Relaxed structures: PrAuAl

Films of PrAuAl with (010) faces were cut to different thicknesses. Each has the bulk's composition, and bare surfaces. The in-plane lattice was held at the bulk's, and all atoms relaxed.

PrAuAl (Pnma), spin-polarized, relaxed in PBEsol:
{"group": "Pnma", "cell": {"a": 7.4, "b": 4.539, "c": 7.631}, "sites": [["Al", "4c", 0.1692, 0.25, 0.4205], ["Au", "4c", 0.202, 0.75, 0.5961], ["Pr", "4c", 0.0132, 0.25, 0.8096]]}

The (010) surface of PrAuAl (Pnma), 4.5 Å film, spin-polarized, relaxed in PBEsol:
12
Lattice="7.6317 0 0 0 7.399 0 0 0 15.27" pbc="T T F"
Pr 6.263 0.114 6.42
Al 3.08 1.222 6.374
Pr 5.184 3.814 6.42
Al 0.736 4.921 6.374
Au 0.755 2.323 6.728
Au 3.061 6.023 6.728
Au 4.571 1.376 8.542
Au 6.876 5.076 8.542
Pr 2.447 3.585 8.85
Pr 1.369 7.285 8.85
Al 6.896 2.478 8.896
Al 4.551 6.177 8.896
